Relaxed structures: AlB3N4

The amount of As in AlB3N4 was varied, by putting it in place of one N atom (site 2 of 4) in cells of 32 and 8 atoms. In each cell the atoms and the lattice relaxed.

As substituting for N (site 2 of 4) in AlB3N4 (R3m), 6.25% As, relaxed in r2SCAN (VASP):
{"group": "R3m", "cell": {"a": 5.521, "c": 27.17}, "sites": [["Al", "3a", 0, 0, 0.4829], ["Al", "9b", 0.0002, 0.5001, 0.5004], ["As", "3a", 0, 0, 0.5647], ["B", "3a", 0, 0, 0.0027], ["B", "3a", 0, 0, 0.2592], ["B", "3a", 0, 0, 0.7463], ["B", "9b", 0.0111, 0.5055, 0.7449], ["B", "9b", 0.1669, 0.3338, 0.3355], ["B", "9b", 0.1836, 0.3672, 0.5926], ["N", "3a", 0, 0, 0.0582], ["N", "3a", 0, 0, 0.3159], ["N", "3a", 0, 0, 0.8043], ["N", "9b", 0.0063, 0.5031, 0.5725], ["N", "9b", 0.017, 0.5085, 0.8005], ["N", "9b", 0.1679, 0.3359, 0.3924], ["N", "9b", 0.1696, 0.3391, 0.6498]]}

As substituting for N (site 2 of 4) in AlB3N4 (R3m), 6.25% As, relaxed in PBEsol (VASP):
{"group": "R3m", "cell": {"a": 5.503, "c": 27.215}, "sites": [["Al", "3a", 0, 0, 0.0178], ["Al", "9b", 0.1667, 0.3333, 0.3326], ["As", "3a", 0, 0, 0.9358], ["B", "3a", 0, 0, 0.2406], ["B", "3a", 0, 0, 0.4974], ["B", "3a", 0, 0, 0.7538], ["B", "9b", 0.0006, 0.5003, 0.4979], ["B", "9b", 0.0344, 0.5172, 0.2403], ["B", "9b", 0.1722, 0.3443, 0.0888], ["N", "3a", 0, 0, 0.1838], ["N", "3a", 0, 0, 0.4421], ["N", "3a", 0, 0, 0.696], ["N", "9b", 0.0026, 0.5013, 0.4409], ["N", "9b", 0.0048, 0.5024, 0.1834], ["N", "9b", 0.1695, 0.339, 0.2601], ["N", "9b", 0.176, 0.352, 0.0334]]}

As substituting for N (site 2 of 4) in AlB3N4 (R3m), 25% As, relaxed in r2SCAN (VASP):
8
Lattice="2.9192 0 0 -1.4596 -2.5281 0 0 1.6854 -9.7308" pbc="T T T"
B 1.46 -0.843 -9.548
N 1.46 -0.843 -8.029
B 0 0 -7.493
N 0 0 -5.976
Al 1.46 0.843 -5.263
As 0 -1.685 -2.826
B 1.46 -0.843 -1.878
N 1.46 -0.843 -0.342

As substituting for N (site 2 of 4) in AlB3N4 (R3m), 25% As, relaxed in PBEsol (VASP):
8
Lattice="2.8898 0 0 -1.4449 -2.5026 0 0 1.6684 -9.8123" pbc="T T T"
B 1.445 -0.834 -9.62
N 1.445 -0.834 -8.101
B 0 0 -7.568
N 0 0 -6.055
Al 1.445 0.834 -5.31
As 0 -1.668 -2.866
B 1.445 -0.834 -1.852
N 1.445 -0.834 -0.33
